Computed properties of PbHgTe2 (C2)

PbHgTe2 was modelled from PbZnTe2 (C2/m; itself made from PbTe by substitution) by replacing Zn by Hg, then rearranging the Hg and Pb atoms into a pattern of space group C2.

Structure relaxed by PBEsol in the program VASP. Relaxed separately: the machine-learned potential MACE-MPA-0 and r2SCAN (VASP).

Computing times, on virtual CPUs of a shared Intel Xeon server
Method | k-points | One run
PBEsol (VASP) | 5×5×5 | 3.7 min on 4 CPUs
r2SCAN (VASP) | 5×5×5 | 2.6 min on 12 CPUs
OFR2 (VASP) | 5×5×5 | 3.5 min on 6 CPUs
HSE06 (VASP) | 3×3×3 | 18 min on 16 CPUs
MACE-MPA-0 | n/a | under 1 s on 1 CPU
One run is the wall time to compute the 12-atom cell from scratch, at fixed geometry with those k-points, plus any analysis of its bands, orbitals and charges, which differs between methods.

A machine-learned potential finds that this structure, once disturbed, distorts and gains at least 22 meV per atom. The k-mesh alone changes the proportions of a cell here by 1.0%, so axial ratios and single lattice constants are uncertain by about that much.

data_PbHgTe2
_symmetry_space_group_name_H-M 'C2'
_symmetry_Int_Tables_number 5
_cell_length_a 7.641
_cell_length_b 13.135
_cell_length_c 7.655
_cell_angle_alpha 90
_cell_angle_beta 109.8
_cell_angle_gamma 90
loop_
_atom_site_label
_atom_site_fract_x
_atom_site_fract_y
_atom_site_fract_z
Hg1 0 0.8129 0.5
Hg2 0 0.9923 0
Pb1 0 0.1578 0.5
Te1 0.2399 0.8262 0.2462
Te2 0.2587 0.4779 0.249
Te3 0.2392 0.16 0.2391
Hg3 0 0.3259 0
Pb2 0 0.4928 0.5
Pb3 0 0.648 0

Hg has 6 Te at 3.00 to 3.17 Å.

At 0 K, MACE-MPA-0 finds a vibration that is very soft or unstable.

Property | Method and value
Formation energy (eV/atom) | PBEsol gives −0.183, MACE-MPA-0 gives −0.211, r2SCAN gives −0.246
Volume per atom (Å³) | PBEsol gives 30.12, MACE-MPA-0 gives 32.94, r2SCAN gives 31.93

It has no band gap in PBEsol.